Relaxed structures: Cd2SSe

In Cd2SSe, every Cd atom was replaced by Ge or Sn. Each began in the structure of Cd2SSe, and the atoms and the lattice relaxed within its symmetry.

Ge2SSe (P4/mmm), unstable to distortion according to a learned potential, relaxed in PBE (VASP):
{"group": "P4/mmm", "cell": {"a": 3.929, "c": 5.558}, "sites": [["Ge", "1a", 0, 0, 0], ["Ge", "1d", 0.5, 0.5, 0.5], ["S", "1b", 0, 0, 0.5], ["Se", "1c", 0.5, 0.5, 0]]}

Sn2SSe (P4/mmm), held on the lattice of Cd2SSe, relaxed in PBE (VASP):
{"group": "P4/mmm", "cell": {"a": 3.982, "c": 5.629}, "sites": [["S", "1b", 0, 0, 0.5], ["Se", "1c", 0.5, 0.5, 0], ["Sn", "1a", 0, 0, 0], ["Sn", "1d", 0.5, 0.5, 0.5]]}
